Relaxed structures: MgSc3Au2

Films of MgSc3Au2 were cut with (110) or (101) faces. Each has the bulk's composition, and bare surfaces. Indices refer to the conventional cell of the ordered crystal (P4/mmm). On the cubic axes of the simpler crystal in which Mg and Au aren't told apart, (110) is of the type {110} and (101) is of the type {310}. The in-plane lattice was held at the bulk's, and all atoms relaxed.

MgSc3Au2 (P4/mmm), relaxed in PBEsol:
{"group": "P4/mmm", "cell": {"a": 3.418, "c": 10.291}, "sites": [["Au", "2h", 0.5, 0.5, 0.1669], ["Mg", "1d", 0.5, 0.5, 0.5], ["Sc", "1a", 0, 0, 0], ["Sc", "2g", 0, 0, 0.3149]]}

MgSc3Au2 (P4/mmm), relaxed in r2SCAN+SOC:
{"group": "P4/mmm", "cell": {"a": 3.435, "c": 10.434}, "sites": [["Au", "2h", 0.5, 0.5, 0.1688], ["Mg", "1d", 0.5, 0.5, 0.5], ["Sc", "1a", 0, 0, 0], ["Sc", "2g", 0, 0, 0.3132]]}

The (110) surface of MgSc3Au2 (P4/mmm), 9.7 Å film, relaxed in r2SCAN:
24
Lattice="10.4463 0 0 0 4.8643 0 0 0 20.288" pbc="T T F"
Mg 5.223 0 6.386
Sc 3.22 2.432 6.442
Sc 7.227 2.432 6.442
Au 1.695 0 6.721
Au 8.751 0 6.721
Sc 0 2.432 6.707
Mg 5.223 2.432 8.83
Sc 3.351 0 8.903
Sc 7.095 0 8.903
Au 1.929 2.432 8.895
Au 8.518 2.432 8.895
Sc 0 0 9.022
Sc 0 2.432 11.266
Au 1.929 0 11.393
Au 8.518 0 11.393
Sc 3.351 2.432 11.385
Sc 7.095 2.432 11.385
Mg 5.223 0 11.458
Sc 0 0 13.581
Au 1.695 2.432 13.567
Au 8.751 2.432 13.567
Sc 3.22 0 13.846
Sc 7.227 0 13.846
Mg 5.223 2.432 13.902

The (110) surface of MgSc3Au2 (P4/mmm), 9.7 Å film, relaxed in PBEsol:
24
Lattice="10.2925 0 0 0 4.8333 0 0 0 20.288" pbc="T T F"
Mg 5.146 0 6.406
Sc 3.173 2.417 6.471
Sc 7.119 2.417 6.471
Sc 0 2.417 6.703
Au 1.669 0 6.752
Au 8.624 0 6.752
Mg 5.146 2.417 8.843
Sc 3.324 0 8.922
Sc 6.968 0 8.922
Au 1.876 2.417 8.9
Au 8.416 2.417 8.9
Sc 0 0 9.035
Sc 0 2.417 11.253
Au 1.876 0 11.388
Mg 5.146 0 11.445
Au 8.416 0 11.388
Sc 3.324 2.417 11.366
Sc 6.968 2.417 11.366
Au 1.669 2.417 13.536
Au 8.624 2.417 13.536
Sc 0 0 13.585
Sc 3.173 0 13.817
Sc 7.119 0 13.817
Mg 5.146 2.417 13.882

The (110) surface of MgSc3Au2 (P4/mmm), 9.7 Å film, relaxed in r2SCAN+SOC:
24
Lattice="10.4376 0 0 0 4.8566 0 0 0 20.288" pbc="T T F"
Mg 5.219 0 6.403
Sc 3.211 2.428 6.423
Sc 7.226 2.428 6.423
Au 1.693 0 6.738
Au 8.745 0 6.738
Sc 0 2.428 6.716
Mg 5.219 2.428 8.811
Sc 3.333 0 8.923
Sc 7.104 0 8.923
Au 1.94 2.428 8.858
Au 8.498 2.428 8.858
Sc 0 0 9.029
Sc 0 2.428 11.259
Au 1.94 0 11.43
Au 8.498 0 11.43
Sc 3.333 2.428 11.365
Sc 7.104 2.428 11.365
Mg 5.219 0 11.477
Sc 0 0 13.572
Au 1.693 2.428 13.55
Au 8.745 2.428 13.55
Sc 3.211 0 13.865
Sc 7.226 0 13.865
Mg 5.219 2.428 13.885

The (101) surface of MgSc3Au2 (P4/mmm), 13.0 Å film, relaxed in r2SCAN:
24
Lattice="10.9975 0 0 0 3.4396 0 0 0 24.9331" pbc="T T F"
Sc 6.852 0 6.724
Au 1.25 1.72 6.738
Mg 4.204 1.72 7.179
Sc 10.079 0 7.665
Au 8.021 1.72 8.495
Sc 2.02 0 8.701
Sc 5.699 0 9.668
Au 10.83 1.72 9.918
Mg 3.395 1.72 10.826
Sc 8.724 0 10.927
Sc 0.964 0 11.85
Au 6.303 1.72 11.868
Sc 4.423 0 13.083
Au 10.081 1.72 13.065
Sc 7.661 0 14.006
Mg 1.992 1.72 14.107
Au 5.555 1.72 15.015
Sc 10.686 0 15.265
Sc 3.367 0 16.232
Au 8.364 1.72 16.438
Sc 6.306 0 17.268
Mg 1.183 1.72 17.754
Sc 9.533 0 18.209
Au 4.137 1.72 18.195

The (101) surface of MgSc3Au2 (P4/mmm), 13.0 Å film, relaxed in PBEsol:
24
Lattice="10.845 0 0 0 3.4177 0 0 0 24.9331" pbc="T T F"
Sc 6.758 0 6.777
Au 1.183 1.709 6.794
Mg 4.098 1.709 7.148
Sc 9.901 0 7.694
Au 7.855 1.709 8.616
Sc 1.98 0 8.734
Sc 5.528 0 9.632
Au 10.67 1.709 9.92
Mg 3.299 1.709 10.868
Sc 8.582 0 10.952
Au 6.233 1.709 11.797
Sc 0.916 0 11.881
Sc 4.396 0 13.052
Au 9.925 1.709 13.136
Sc 7.575 0 13.982
Mg 2.013 1.709 14.065
Au 5.488 1.709 15.013
Sc 10.63 0 15.301
Sc 3.332 0 16.199
Au 8.302 1.709 16.317
Sc 6.257 0 17.239
Mg 1.214 1.709 17.785
Au 4.129 1.709 18.14
Sc 9.4 0 18.156

The (101) surface of MgSc3Au2 (P4/mmm), 13.0 Å film, relaxed in r2SCAN+SOC:
24
Lattice="10.9876 0 0 0 3.4342 0 0 0 24.9331" pbc="T T F"
Sc 6.851 0 6.746
Au 1.252 1.717 6.765
Mg 4.191 1.717 7.188
Sc 10.079 0 7.664
Au 8.023 1.717 8.501
Sc 2.019 0 8.709
Sc 5.708 0 9.683
Au 10.804 1.717 9.921
Mg 3.402 1.717 10.832
Sc 8.713 0 10.929
Sc 0.957 0 11.838
Au 6.289 1.717 11.876
Sc 4.426 0 13.095
Au 10.081 1.717 13.057
Sc 7.657 0 14.004
Mg 1.98 1.717 14.101
Au 5.566 1.717 15.012
Sc 10.662 0 15.25
Sc 3.363 0 16.224
Au 8.347 1.717 16.432
Sc 6.291 0 17.269
Mg 1.192 1.717 17.746
Sc 9.519 0 18.187
Au 4.13 1.717 18.168
